Relaxed structures: CaPt5

Biaxial strain was applied to CaPt5 in the (11-20) plane. Positive strain is tensile. The atoms and the rest of the lattice relaxed, so that the only stress is the imposed one.

CaPt5 (P6/mmm), -2% biaxial strain in the (11-20) plane, relaxed in PBEsol (VASP):
{"group": "Cmmm", "cell": {"a": 5.428, "b": 9.02, "c": 4.285}, "sites": [["Ca", "2a", 0, 0, 0], ["Pt", "2c", 0, 0.5, 0.5], ["Pt", "4f", 0.25, 0.25, 0.5], ["Pt", "4i", 0, 0.3318, 0]]}

CaPt5 (P6/mmm), -1% biaxial strain in the (11-20) plane, relaxed in PBEsol (VASP):
{"group": "Cmmm", "cell": {"a": 5.365, "b": 9.112, "c": 4.328}, "sites": [["Ca", "2a", 0, 0, 0], ["Pt", "2c", 0, 0.5, 0.5], ["Pt", "4f", 0.25, 0.25, 0.5], ["Pt", "4i", 0, 0.3327, 0]]}

CaPt5 (P6/mmm), +1% biaxial strain in the (11-20) plane, relaxed in PBEsol (VASP):
{"group": "Cmmm", "cell": {"a": 5.269, "b": 9.296, "c": 4.416}, "sites": [["Ca", "2a", 0, 0, 0], ["Pt", "2c", 0, 0.5, 0.5], ["Pt", "4f", 0.25, 0.25, 0.5], ["Pt", "4i", 0, 0.3337, 0]]}

CaPt5 (P6/mmm), +2% biaxial strain in the (11-20) plane, relaxed in PBEsol (VASP):
{"group": "Cmmm", "cell": {"a": 5.229, "b": 9.388, "c": 4.46}, "sites": [["Ca", "2a", 0, 0, 0], ["Pt", "2c", 0, 0.5, 0.5], ["Pt", "4f", 0.25, 0.25, 0.5], ["Pt", "4i", 0, 0.3339, 0]]}

CaPt5 (P6/mmm), +2% biaxial strain in the (11-20) plane, other dimensions held, relaxed in PBEsol (VASP):
{"group": "Cmmm", "cell": {"a": 5.314, "b": 9.388, "c": 4.46}, "sites": [["Ca", "2a", 0, 0, 0], ["Pt", "2c", 0, 0.5, 0.5], ["Pt", "4f", 0.25, 0.25, 0.5], ["Pt", "4i", 0, 0.3337, 0]]}
